Hexagonal Mg10InPb from first principles

This crystal was modelled from Mg10CdPb (P-62m; itself made from Mg5In by substitution) by replacing Cd by In.

How was it computed?
PBEsol: plane-wave DFT (VASP), gave the structure
PET-OMat-S: machine-learned potential, relaxed for itself

Computing times, on virtual CPUs of a shared server
Method | k-points | One run
PBEsol (VASP) | 7×7×3 | 2 min on 1 CPU
LAK (VASP) | 7×7×3 | 5.1 min on 2 CPUs
PET-OMat-S | n/a | under 1 s on 1 CPU
One run is the wall time to compute the 12-atom cell from scratch, at fixed geometry with those k-points, plus any analysis of its bands, orbitals and charges, which differs between methods.

The density of states is a broadened average over interpolated bands, and can be 20% or more from the value at the Fermi level itself.

Where are the atoms?
{"space_group": "P-62m (No. 189)", "abc_angstrom": [5.557, 5.557, 10.266], "angles": [90, 90, 120], "sites": [["Mg", "6i", 0, 0.663, 0.2543], ["Mg", "2c", 0.3333, 0.6667, 0], ["Mg", "2d", 0.3333, 0.6667, 0.5], ["In", "1b", 0, 0, 0.5], ["Pb", "1a", 0, 0, 0]]}

What is known of its stability?
At 0 K, PET-OMat-S finds no imaginary vibration in a supercell of 48 atoms.

What does the calculation predict?
Property | Method and value
Formation energy (eV/atom) | PBEsol gives −0.042, PET-OMat-S gives −0.027
Volume per atom (Å³) | PBEsol gives 22.88, PET-OMat-S gives 23.52
Bulk modulus (GPa) | PET-OMat-S gives 34
Density of states within 0.4 eV of E_F (states/eV per atom) | PBEsol gives 0.43

It has no band gap in PBEsol.